Crystal record: PtFeCo5Ni (Immm)

This crystal was derived from MnFeNi6 (Fm-3m; itself made from Ni3Fe by substitution) by replacing Mn by Pt, then replacing 83.3% of the Ni by Co in an ordered pattern.

We optimised the atoms and lattice with plane-wave PBEsol in VASP, keeping the symmetry. For comparison we relaxed it with the machine-learned potential PET-OMat-S.

Computing times, on virtual CPUs of a shared server
Method | k-points | One run
PBEsol (VASP) | 9×9×9 | 2.8 min on 16 CPUs
PET-OMat-S | n/a | under 1 s on 1 CPU
One run is the wall time to compute the 8-atom cell from scratch, at fixed geometry with those k-points, plus any analysis of its bands, orbitals and charges, which differs between methods.

The density of states is a broadened average over interpolated bands, and can be 20% or more from the value at the Fermi level itself. The spins were started parallel, and another order may lie lower.

The crystal is orthorhombic (Immm). Its primitive cell in JSON:
{"lattice_angstrom": [[-2.4968, -2.4968, 3.531], [-2.5196, 2.5318, 3.5396], [-5.0286, 0.0228, -0.0086]], "species": ["Pt", "Fe", "Co", "Co", "Co", "Co", "Co", "Ni"], "fractional": [[0.5, 0.5, 0.5], [0.0, 0.0, 0.0], [0.5, 0.0, 0.0], [0.0, 0.0, 0.5], [0.0, 0.5, 0.0], [0.5, 0.5, 0.0], [0.5, 0.0, 0.5], [0.0, 0.5, 0.5]]}

At 0 K, PET-OMat-S finds no imaginary vibration in a supercell of 64 atoms.

Property | Method and value
Formation energy (eV/atom) | PBEsol gives −0.010, PET-OMat-S gives −0.027
Spin moment per atom (μB) | PBEsol gives 1.48
Volume per atom (Å³) | PBEsol gives 11.19, PET-OMat-S gives 11.68
Bulk modulus (GPa) | PET-OMat-S gives 188
Density of states within 0.4 eV of E_F (states/eV per atom) | PBEsol gives 1.10

It has no band gap in PBEsol, and the states at the Fermi level are mainly Co d.